Relaxed structures: WMoSi4

One point defect at a time was put into WMoSi4: Si vacancy (next to 1 Mo, 5 Si and 4 W); Si-on-Mo antisite. The perfect cell has 24 atoms. Its lattice was held, and the atoms relaxed.

A neutral Si vacancy (next to 1 Mo, 5 Si and 4 W) in WMoSi4 (P4/mmm), 24-atom cell, relaxed in PBEsol (GPAW):
{"group": "I4mm", "cell": {"a": 6.4, "c": 15.656}, "sites": [["Mo", "2a", 0, 0, 0.5001], ["Mo", "2a", 0, 0, 0.9962], ["Mo", "4b", 0, 0.5, 0], ["Si", "2a", 0, 0, 0.3251], ["Si", "2a", 0, 0, 0.664], ["Si", "2a", 0, 0, 0.8341], ["Si", "4b", 0, 0.5, 0.1672], ["Si", "4b", 0, 0.5, 0.3332], ["Si", "8c", 0.2409, 0.2409, 0.0848], ["Si", "8c", 0.2468, 0.2468, 0.4176], ["W", "8c", 0.2452, 0.2452, 0.7508]]}

A neutral Si-on-Mo antisite in WMoSi4 (P4/mmm), 24-atom cell, relaxed in PBEsol (GPAW):
{"group": "I4/mmm", "cell": {"a": 6.4, "c": 15.656}, "sites": [["Mo", "2b", 0, 0, 0.5], ["Mo", "4c", 0, 0.5, 0], ["Si", "2a", 0, 0, 0], ["Si", "4e", 0, 0, 0.1667], ["Si", "4e", 0, 0, 0.3327], ["Si", "8g", 0, 0.5, 0.1669], ["Si", "16m", 0.2463, 0.2463, 0.4171], ["W", "8f", 0.25, 0.25, 0.25]]}
